Relaxed structures: HfS2

Biaxial strain was applied to HfS2 in the (0001) plane. Positive strain is tensile. The atoms and the rest of the lattice relaxed, so that the only stress is the imposed one.

HfS2 (P-3m1), -1.5% biaxial strain in the (0001) plane, relaxed in PBE+D3(BJ) (GPAW):
{"group": "P-3m1", "cell": {"a": 3.551, "c": 5.778}, "sites": [["Hf", "1a", 0, 0, 0], ["S", "2d", "1/3", "2/3", 0.2566]]}

HfS2 (P-3m1), +1.5% biaxial strain in the (0001) plane, relaxed in PBE+D3(BJ) (GPAW):
{"group": "P-3m1", "cell": {"a": 3.659, "c": 5.711}, "sites": [["Hf", "1a", 0, 0, 0], ["S", "2d", "1/3", "2/3", 0.2509]]}

HfS2 (P-3m1), +3% biaxial strain in the (0001) plane, relaxed in PBE+D3(BJ) (GPAW):
{"group": "P-3m1", "cell": {"a": 3.713, "c": 5.671}, "sites": [["Hf", "1a", 0, 0, 0], ["S", "2d", "1/3", "2/3", 0.2481]]}

HfS2 (P-3m1), +3% biaxial strain in the (0001) plane, other dimensions held, relaxed in PBE+D3(BJ) (GPAW):
{"group": "P-3m1", "cell": {"a": 3.713, "c": 5.746}, "sites": [["Hf", "1a", 0, 0, 0], ["S", "2d", "1/3", "2/3", 0.2454]]}
